VSCl (C2/m)

The starting structure is a calculated one from the Alexandria database (agm003610807).

Method
Our DFT code relaxed the cell in r2SCAN+D3(BJ), with our DFT code's soft PAW datasets, plane waves to 500 eV, Gaussian smearing of 0.1 eV. That geometry also served for PBEsol+SOC (VASP) and LDA (VASP). A copy was also relaxed with rVV10 (our DFT code).

Computing times, on virtual CPUs of a shared AMD EPYC server
Method | k-points | One run
r2SCAN+D3(BJ) (our DFT code) | 11×6×11 | 70 s on 1 CPU
r2SCAN+D3(BJ) (VASP) | 11×6×11 | not given
rVV10 (our DFT code) | 11×6×11 | 51 s on 1 CPU
LDA (VASP) | 11×6×11 | not given
PBEsol+SOC (VASP) | 11×6×11 | not given
r2SCAN (our DFT code) | 11×6×11 | 55 s on 1 CPU
HSE06+D3(BJ) (our DFT code) | 6×3×6 | 76 s on 1 CPU
HSE12s (our DFT code) | 6×3×6 | 72 s on 1 CPU
PBEsol+DMFT (w2dynamics) | 12×6×12 | not given
One run is the wall time to compute the 6-atom cell from scratch, at fixed geometry with those k-points, plus any analysis of its bands, orbitals and charges, which differs between methods. DMFT's k-points and times are for primitive cells, which can have fewer atoms, and one run covers its bands and all the iterations of its loop.

The formation energy's elemental references include the S8 molecule. The density of states is a broadened average over interpolated bands, and can be 20% or more from the value at the Fermi level itself.

Structure
The crystal is monoclinic (C2/m). Its primitive cell in fractional coordinates:
a, b, c = 3.243, 5.714, 6.159 Å; α, β, γ = 96.18°, 105.27°, 90°
S 0.3815 0.619 0.763
S 0.6185 0.381 0.237
Cl 0.1418 0.8885 0.2836
Cl 0.8582 0.1115 0.7164
V 0.2443 0.3087 0.4887
V 0.7557 0.6913 0.5113

Stability
At 0 K, rVV10 finds no imaginary vibration at the zone centre.

Properties
Formation energy (eV/atom): r2SCAN+D3(BJ) gives −1.331, rVV10 gives −1.228
Volume per atom (Å³): r2SCAN+D3(BJ) gives 18.23, rVV10 gives 18.87
Bulk modulus (GPa): rVV10 gives 40
Density of states at E_F (states/eV per atom): r2SCAN+D3(BJ) gives 0.54, rVV10 gives 0.71, PBEsol+SOC gives 0.66, LDA gives 0.68
Shear modulus (GPa): rVV10 gives 18
Highest phonon at Γ (cm⁻¹): rVV10 gives 448

It has no band gap in r2SCAN+D3(BJ), and the states at the Fermi level are mainly V d. Dynamical mean-field theory (PBEsol+DMFT in w2dynamics; U = 5.8 eV and J = 0.64 eV on V d; a static U of 4 eV on Cl p and 3 eV on S p) describes the paramagnet at 600 K. Such results depend on U and J, and some true Mott insulators stay metals. The paramagnet is a metal whose quasiparticles are damped, so its mass enhancement is rough. It has a mass enhancement of 1.9 and unscreened d moments of up to 0.7 μB.